Crystal record: MgMn2Ga7Sn2 (C2/c)

The starting structure is that of Mg3Co2Ga7 (C2/c), with Co replaced by Mn, and the Mg on one of its sites replaced by Sn.

VASP relaxed the atoms and the lattice in PBE, with PBE PAW potentials (Mg, Mn_pv, Ga_d, Sn_d), a 520 eV cutoff, Gaussian smearing of 0.1 eV and 4×4×3 k-points along the computed cell's own vectors. The spins are collinear and spin–orbit coupling is left out, so no moment has an orbital part. An atom's moment is the part within a sphere round it, so the atoms' moments needn't add up to the cell's. In a test, such moments on V to Ni lay typically 0.2 to 0.4 μB from measured ordered moments. In a test, a search of spin orders like the one below ended with antiparallel spins for three in four known antiferromagnets, and with parallel ones for seven in eight ferromagnets.

Computing times, on virtual CPUs of a shared server
Method | k-points | Work | Runs | Total CPU time
PBE (VASP) | 4×4×3 | 1 cell of 24 atoms, relaxed | 8 | 11 h
A total includes any relaxation, mostly from another method's geometry, and further runs for band edges, spin states, other properties or references, whose cells and meshes can differ.

The PBE formation energy is against the pure elements, each relaxed by the same method, and has no fitted corrections. In a test on known compounds, such values lay typically 0.05 eV per atom from measured enthalpies, and over 0.18 in one case of ten. It doesn't show whether the crystal is stable against other compounds.

The crystal is monoclinic (C2/c). Its 24-atom cell in fractional coordinates:
a, b, c = 6.714, 6.714, 9.777 Å; α, β, γ = 92.36°, 92.36°, 90.39°
Mg 0.8625 0.1375 0.75
Mg 0.1375 0.8625 0.25
Mn 0.9752 0.5077 0.3597
Mn 0.4923 0.0248 0.1403
Mn 0.0248 0.4923 0.6403
Mn 0.5077 0.9752 0.8597
Ga 0.2208 0.7792 0.75
Ga 0.3127 0.5914 0.4846
Ga 0.0993 0.4492 0.8972
Ga 0.4492 0.0993 0.3972
Ga 0.5914 0.3127 0.9846
Ga 0.1802 0.0592 0.979
Ga 0.9408 0.8198 0.521
Ga 0.5508 0.9007 0.6028
Ga 0.9007 0.5508 0.1028
Ga 0.0592 0.1802 0.479
Ga 0.8198 0.9408 0.021
Ga 0.6873 0.4086 0.5154
Ga 0.4086 0.6873 0.0154
Ga 0.7792 0.2208 0.25
Sn 0.3652 0.2753 0.7041
Sn 0.7247 0.6348 0.7959
Sn 0.2753 0.3652 0.2041
Sn 0.6348 0.7247 0.2959

Spin moments in μB, in the same order of atoms:
PBE: 0.00 0.00 2.10 −2.10 2.10 −2.10 0.00 −0.04 −0.03 0.03 0.04 0.04 −0.04 0.03 −0.03 −0.04 0.04 −0.04 0.04 0.00 0.00 0.00 0.00 0.00

Net spin moment of the 24-atom cell: PBE gives 0.00 μB
Formation energy: PBE gives −0.043 eV/atom
Volume: PBE gives 18.34 Å³ per atom

In PBE the state given has antiparallel spins that cancel, and no gap or one of under 0.1 eV. Its spins started with sizes of 4 μB on Mn. The crystal was first relaxed from a start with parallel spins, and two other patterns of signs were then tried at that geometry. The lower lay 22 meV per atom of Mn below the first state, so it was relaxed in its turn and is the one given. The first had parallel spins, with a net moment of 7.04 μB for this cell. An order that wasn't tried may lie lower. The relaxation kept the symmetry of the atoms and their starting spins. Any distortions of under 0.02 Å were then averaged out.